Relaxed structures: TiVO4

Biaxial strain was applied to TiVO4 in the (100) plane. Positive strain is tensile. Indices refer to the conventional cell of the ordered crystal (Cmmm). On the tetragonal axes of the simpler crystal in which Ti and V aren't told apart, (100) is of the type {110}. The atoms and the rest of the lattice relaxed, so that the only stress is the imposed one.

TiVO4 (Cmmm), -0.75% biaxial strain in the (100) plane, spin-polarized, relaxed in PBE (VASP):
{"group": "Cmmm", "cell": {"a": 6.528, "b": 6.534, "c": 2.884}, "sites": [["O", "4g", 0.1933, 0.5, 0], ["O", "4j", 0, 0.1991, 0.5], ["Ti", "2a", 0, 0, 0], ["V", "2c", 0, 0.5, 0.5]]}

TiVO4 (Cmmm), +0.75% biaxial strain in the (100) plane, spin-polarized, relaxed in PBE (VASP):
{"group": "Cmmm", "cell": {"a": 6.5, "b": 6.627, "c": 2.928}, "sites": [["O", "4h", 0.1979, 0, 0.5], ["O", "4i", 0, 0.3079, 0], ["Ti", "2a", 0, 0, 0], ["V", "2c", 0, 0.5, 0.5]]}

TiVO4 (Cmmm), +1.5% biaxial strain in the (100) plane, spin-polarized, relaxed in PBE (VASP):
{"group": "Cmmm", "cell": {"a": 6.483, "b": 6.676, "c": 2.949}, "sites": [["O", "4h", 0.1974, 0, 0.5], ["O", "4i", 0, 0.3085, 0], ["Ti", "2a", 0, 0, 0], ["V", "2c", 0, 0.5, 0.5]]}

TiVO4 (Cmmm), +1.5% biaxial strain in the (100) plane, other dimensions held, spin-polarized, relaxed in PBE (VASP):
{"group": "Cmmm", "cell": {"a": 6.518, "b": 6.676, "c": 2.949}, "sites": [["O", "4h", 0.197, 0, 0.5], ["O", "4i", 0, 0.3089, 0], ["Ti", "2a", 0, 0, 0], ["V", "2c", 0, 0.5, 0.5]]}
